Cd2Hg2ZnS5 (Imm2)

The starting structure is that of CdS (F-43m), with 2/5 of the Cd replaced by Hg and 1/5 of the Cd replaced by Zn in one ordered arrangement.

We optimised the atoms and lattice with plane-wave PBEsol in VASP, keeping the symmetry. We then ran rSCAN (VASP) on the result. For comparison we relaxed it with the machine-learned potential PET-OMat-S.

Computing times, on virtual CPUs of a shared server
Method | k-points | One run
PBEsol (VASP) | 6×6×6 | 4.1 min on 1 CPU
rSCAN (VASP) | 6×6×6 | 14 min on 4 CPUs
PET-OMat-S | n/a | under 1 s on 1 CPU
One run is the wall time to compute the 10-atom cell from scratch, at fixed geometry with those k-points, plus any analysis of its bands, orbitals and charges, which differs between methods.

Spin-orbit coupling is left out of the properties listed below, though the crystal holds Hg. The formation energy's elemental references include the S8 molecule.

Property | Method and value
Band gap (eV) | PBEsol gives 0.41, rSCAN gives 0.89
Formation energy (eV/atom) | PBEsol gives −0.466, PET-OMat-S gives −0.458
Volume per atom (Å³) | PBEsol gives 23.86, PET-OMat-S gives 25.18
Bulk modulus (GPa) | PBEsol gives 64, PET-OMat-S gives 54
Harmonic-mean electron mass (m_e) | PBEsol gives 0.060
Harmonic-mean hole mass (m_e) | PBEsol gives 0.15

In PBEsol the gap is direct; the valence edge is mainly S p; the conduction edge is mainly S s and Hg s.

At 0 K, PBEsol finds no imaginary vibration at the zone centre.

The crystal is orthorhombic (Imm2). Its primitive cell in POSCAR format:
Cd2Hg2ZnS5
1.0
0 -4.0598 0
-4.0566 0 0
2.0283 -2.0299 -14.4907
S Zn Cd Hg
5 1 2 2
Direct
0.6548 0.8452 0.6903
0.258 0.242 0.4841
0.8412 0.6588 0.3177
0.4467 0.0533 0.1067
0.0495 0.4505 0.901
0.7996 0.2004 0.4007
0.998 0.002 0.0039
0.2062 0.7938 0.5876
0.6021 0.3979 0.7958
0.3939 0.6061 0.2123